Relaxed structures: TiTaVSi6

Biaxial strain was applied to TiTaVSi6 in the (100) plane. Positive strain is tensile. Indices refer to the conventional cell of the ordered crystal (P2). The atoms and the rest of the lattice relaxed, so that the only stress is the imposed one.

TiTaVSi6 (P2), -1% biaxial strain in the (100) plane, relaxed in r2SCAN (VASP):
{"group": "P2", "cell": {"a": 4.641, "b": 6.413, "c": 4.664, "beta": 119.34}, "sites": [["Si", "2e", 0.1512, 0.993, 0.3152], ["Si", "2e", 0.1599, 0.3377, 0.8348], ["Si", "2e", 0.3246, 0.6695, 0.1592], ["Ta", "1d", 0.5, 0.3321, 0.5], ["Ti", "1c", 0.5, 0.0026, 0], ["V", "1b", 0, 0.6652, 0.5]]}

TiTaVSi6 (P2), -1% biaxial strain in the (100) plane, relaxed in PBEsol (GPAW):
{"group": "P2", "cell": {"a": 4.631, "b": 6.415, "c": 4.657, "beta": 119.37}, "sites": [["Si", "2e", 0.1529, 0.9932, 0.3178], ["Si", "2e", 0.1609, 0.3371, 0.8347], ["Si", "2e", 0.3266, 0.6697, 0.16], ["Ta", "1d", 0.5, 0.3322, 0.5], ["Ti", "1c", 0.5, 0.0027, 0], ["V", "1b", 0, 0.665, 0.5]]}

TiTaVSi6 (P2), +1% biaxial strain in the (100) plane, relaxed in r2SCAN (VASP):
{"group": "P2", "cell": {"a": 4.663, "b": 6.543, "c": 4.701, "beta": 119.26}, "sites": [["Si", "2e", 0.1635, 0.9932, 0.8477], ["Si", "2e", 0.1647, 0.6693, 0.3235], ["Si", "2e", 0.3255, 0.3374, 0.1589], ["Ta", "1b", 0, 0.3312, 0.5], ["Ti", "1d", 0.5, 0.0025, 0.5], ["V", "1c", 0.5, 0.6664, 0]]}

TiTaVSi6 (P2), +1% biaxial strain in the (100) plane, relaxed in PBEsol (GPAW):
{"group": "P2", "cell": {"a": 4.656, "b": 6.544, "c": 4.689, "beta": 119.27}, "sites": [["Si", "2e", 0.1643, 0.9934, 0.8461], ["Si", "2e", 0.166, 0.6696, 0.3255], ["Si", "2e", 0.3267, 0.3368, 0.1601], ["Ta", "1b", 0, 0.3313, 0.5], ["Ti", "1d", 0.5, 0.0026, 0.5], ["V", "1c", 0.5, 0.6664, 0]]}

TiTaVSi6 (P2), +2% biaxial strain in the (100) plane, relaxed in r2SCAN (VASP):
{"group": "P2", "cell": {"a": 4.665, "b": 6.607, "c": 4.704, "beta": 118.63}, "sites": [["Si", "2e", 0.1633, 0.9933, 0.8472], ["Si", "2e", 0.1643, 0.6692, 0.3229], ["Si", "2e", 0.3257, 0.3374, 0.1585], ["Ta", "1b", 0, 0.3308, 0.5], ["Ti", "1d", 0.5, 0.0024, 0.5], ["V", "1c", 0.5, 0.667, 0]]}

TiTaVSi6 (P2), +2% biaxial strain in the (100) plane, relaxed in PBEsol (GPAW):
{"group": "P2", "cell": {"a": 4.657, "b": 6.609, "c": 4.692, "beta": 118.63}, "sites": [["Si", "2e", 0.1641, 0.9935, 0.8455], ["Si", "2e", 0.1657, 0.6695, 0.325], ["Si", "2e", 0.3269, 0.3368, 0.1597], ["Ta", "1b", 0, 0.3309, 0.5], ["Ti", "1d", 0.5, 0.0025, 0.5], ["V", "1c", 0.5, 0.667, 0]]}

TiTaVSi6 (P2), +2% biaxial strain in the (100) plane, other dimensions held, relaxed in r2SCAN (VASP):
{"group": "P2", "cell": {"a": 4.686, "b": 6.607, "c": 4.723, "beta": 118.92}, "sites": [["Si", "2e", 0.1631, 0.9933, 0.8474], ["Si", "2e", 0.1643, 0.6691, 0.3231], ["Si", "2e", 0.3257, 0.3375, 0.1587], ["Ta", "1b", 0, 0.331, 0.5], ["Ti", "1d", 0.5, 0.0024, 0.5], ["V", "1c", 0.5, 0.6668, 0]]}

TiTaVSi6 (P2), +2% biaxial strain in the (100) plane, other dimensions held, relaxed in PBEsol (GPAW):
{"group": "P2", "cell": {"a": 4.679, "b": 6.609, "c": 4.712, "beta": 118.93}, "sites": [["Si", "2e", 0.1639, 0.9936, 0.8457], ["Si", "2e", 0.1657, 0.6694, 0.3251], ["Si", "2e", 0.3269, 0.3369, 0.1599], ["Ta", "1b", 0, 0.3311, 0.5], ["Ti", "1d", 0.5, 0.0025, 0.5], ["V", "1c", 0.5, 0.6668, 0]]}
